Pb3MgS2Se2 (R-3m)

This crystal was derived from Pb3CdS2Se2 (R-3m; itself made from Pb3CdSe4 by substitution) by replacing Cd by Mg.

How was it computed?
Structure relaxed by HSE06 in our DFT code. Also run on that structure: the hybrid HISS+SOC (our DFT code). Relaxed separately: r2SCAN (our DFT code) and the machine-learned potential MACE-MPA-0.

Computing times, on virtual CPUs of a shared AMD EPYC server
Method | k-points | One run
HSE06 (our DFT code) | 6×6×6 | 56 s on 6 CPUs
r2SCAN (our DFT code) | 6×6×6 | 40 s on 1 CPU
TPSS (VASP) | 6×6×6 | not given
TASK (VASP) | 6×6×6 | not given
HISS+SOC (our DFT code) | 4×4×4 | 3.8 min on 6 CPUs
MACE-MPA-0 | n/a | under 1 s on 1 CPU
One run is the wall time to compute the 8-atom cell from scratch, at fixed geometry with those k-points, plus any analysis of its bands, orbitals and charges, which differs between methods.

The formation energy's elemental references include the S8 molecule. HISS is a doubly range-separated hybrid on PBE, with exact exchange only at middle range.

What does the calculation predict?
Band gap (eV): HSE06 gives 0.66, r2SCAN gives 0.51, HISS+SOC gives 0.38
Formation energy (eV/atom): HSE06 gives −0.769, r2SCAN gives −0.862, MACE-MPA-0 gives −0.711
Volume per atom (Å³): HSE06 gives 25.59, r2SCAN gives 25.70, MACE-MPA-0 gives 26.17
Bulk modulus (GPa): MACE-MPA-0 gives 50
Harmonic-mean electron mass (m_e): r2SCAN gives 0.267
Harmonic-mean hole mass (m_e): r2SCAN gives 0.21
Shear modulus (GPa): MACE-MPA-0 gives 21

In HSE06 the gap is indirect. TASK in the program VASP disagrees on the band gap, giving 1.19 eV. Local-orbital LDA in the program CP2K disagrees on the band gap, giving 0.09 eV.

What is known of its stability?
At 0 K, PBEsol in our DFT code finds no imaginary vibration at the zone centre.

Where are the atoms?
The crystal is trigonal (R-3m). Its primitive cell in POSCAR format:
Pb3MgS2Se2
1.0
2.0709 3.5869 0
-2.0709 3.5869 0
0 -2.3913 13.7827
S Se Mg Pb
2 2 1 3
Direct
0.6341 0.6341 0.9023
0.3659 0.3659 0.0977
0.8787 0.8787 0.636
0.1213 0.1213 0.364
0 0 0
0.7426 0.7426 0.2279
0.5 0.5 0.5
0.2574 0.2574 0.7721

Mg has 6 S at 2.74 Å.